Relaxed structures: SiO2

In SiO2, one Si atom in 8 was replaced by B, Ge or Sb. All runs used one cell of 24 atoms, in which the atoms and the lattice relaxed.

SiO2 (I4/mcm), relaxed in r2SCAN+D3(BJ) (VASP):
{"group": "I4/mcm", "cell": {"a": 5.601, "c": 4.698}, "sites": [["O", "8h", 0.1478, 0.3522, 0], ["Si", "4b", 0, 0.5, 0.25]]}

B substituting for Si in SiO2 (I4/mcm), 1 in 8, spin-polarized, relaxed in r2SCAN+D3(BJ) (VASP):
{"group": "I-4m2", "cell": {"a": 7.922, "c": 9.248}, "sites": [["B", "2a", 0, 0, 0], ["O", "8i", 0, 0.141, 0.8919], ["O", "8i", 0, 0.1466, 0.3707], ["O", "8i", 0, 0.3513, 0.6254], ["O", "8i", 0, 0.3515, 0.1254], ["Si", "2b", 0, 0, 0.5], ["Si", "2c", 0, 0.5, 0.25], ["Si", "2d", 0, 0.5, 0.75], ["Si", "4e", 0, 0, 0.2409], ["Si", "4f", 0, 0.5, 0.0006]]}

B substituting for Si in SiO2 (I4/mcm), 1 in 8, spin-polarized, relaxed in PBE+D3(BJ) (VASP):
{"group": "I-4m2", "cell": {"a": 8.082, "c": 9.302}, "sites": [["B", "2a", 0, 0, 0], ["O", "8i", 0, 0.1394, 0.8924], ["O", "8i", 0, 0.1453, 0.3706], ["O", "8i", 0, 0.3526, 0.6254], ["O", "8i", 0, 0.3528, 0.1253], ["Si", "2b", 0, 0, 0.5], ["Si", "2c", 0, 0.5, 0.25], ["Si", "2d", 0, 0.5, 0.75], ["Si", "4e", 0, 0, 0.2406], ["Si", "4f", 0, 0.5, 0.0006]]}

Ge substituting for Si in SiO2 (I4/mcm), 1 in 8, relaxed in r2SCAN+D3(BJ) (VASP):
{"group": "I-4m2", "cell": {"a": 7.918, "c": 9.503}, "sites": [["Ge", "2a", 0, 0, 0], ["O", "8i", 0, 0.1485, 0.3778], ["O", "8i", 0, 0.1534, 0.863], ["O", "8i", 0, 0.3526, 0.1249], ["O", "8i", 0, 0.3528, 0.6246], ["Si", "2b", 0, 0, 0.5], ["Si", "2c", 0, 0.5, 0.25], ["Si", "2d", 0, 0.5, 0.75], ["Si", "4e", 0, 0, 0.2551], ["Si", "4f", 0, 0.5, 0.5002]]}

Ge substituting for Si in SiO2 (I4/mcm), 1 in 8, relaxed in PBE+D3(BJ) (VASP):
{"group": "I-4m2", "cell": {"a": 8.068, "c": 9.565}, "sites": [["Ge", "2a", 0, 0, 0], ["O", "8i", 0, 0.1474, 0.3779], ["O", "8i", 0, 0.1523, 0.8628], ["O", "8i", 0, 0.3537, 0.1249], ["O", "8i", 0, 0.3539, 0.6246], ["Si", "2b", 0, 0, 0.5], ["Si", "2c", 0, 0.5, 0.25], ["Si", "2d", 0, 0.5, 0.75], ["Si", "4e", 0, 0, 0.2552], ["Si", "4f", 0, 0.5, 0.5001]]}

Sb substituting for Si in SiO2 (I4/mcm), 1 in 8, spin-polarized, relaxed in r2SCAN+D3(BJ) (VASP):
24
Lattice="0 -5.8251 -5.0702 -5.7356 0.2419 4.7903 -5.7356 -0.2419 -4.7903" pbc="T T T"
O -6.369 -5.175 -7.523
O -7.833 -3.925 -4.856
O -2.081 -3.826 -4.933
O -4.951 -4.585 -4.703
Si -5.893 -5.601 -3.816
Si -8.605 -2.973 -3.735
Si -2.892 -2.973 -3.735
Si -5.893 -0.345 -3.654
O -4.951 -1.361 -2.767
O -6.768 -4.84 -2.623
O -7.833 -2.021 -2.614
O -3.622 -3.861 -2.517
O -9.453 -3.665 -2.46
O -2.081 -2.121 -2.537
Si -2.869 -2.976 -1.351
Si -8.605 -2.728 -1.328
Sb -4.977 -0.061 -1.2
O -5.054 -4.832 -0.318
O -3.717 -2.04 -0.22
O -9.357 -1.843 -0.163
O -1.032 -0.864 -0.056
O -6.369 -0.772 0.053
O -5.054 -0.631 2.429
Si -5.871 0.181 3.591

Sb substituting for Si in SiO2 (I4/mcm), 1 in 8, spin-polarized, relaxed in PBE+D3(BJ) (VASP):
24
Lattice="0 -5.8318 -5.1162 -5.9152 0.249 4.8258 -5.9152 -0.249 -4.8258" pbc="T T T"
O -6.566 -5.172 -7.598
O -2.164 -3.85 -4.969
O -8.091 -3.941 -4.9
O -5.117 -4.582 -4.733
Si -6.071 -5.612 -3.847
Si -8.863 -2.978 -3.767
Si -2.979 -2.978 -3.767
Si -6.071 -0.345 -3.686
O -5.117 -1.374 -2.801
O -6.963 -4.834 -2.657
O -2.164 -2.107 -2.565
O -8.091 -2.015 -2.633
O -3.712 -3.875 -2.537
O -9.719 -3.687 -2.484
Si -2.956 -2.97 -1.367
Si -8.871 -2.738 -1.341
Sb -5.167 -0.062 -1.209
O -5.237 -4.814 -0.34
O -3.804 -2.021 -0.223
O -9.627 -1.832 -0.171
O -1.048 -0.873 -0.051
O -6.566 -0.785 0.065
O -5.237 -0.645 2.458
Si -6.067 0.187 3.617
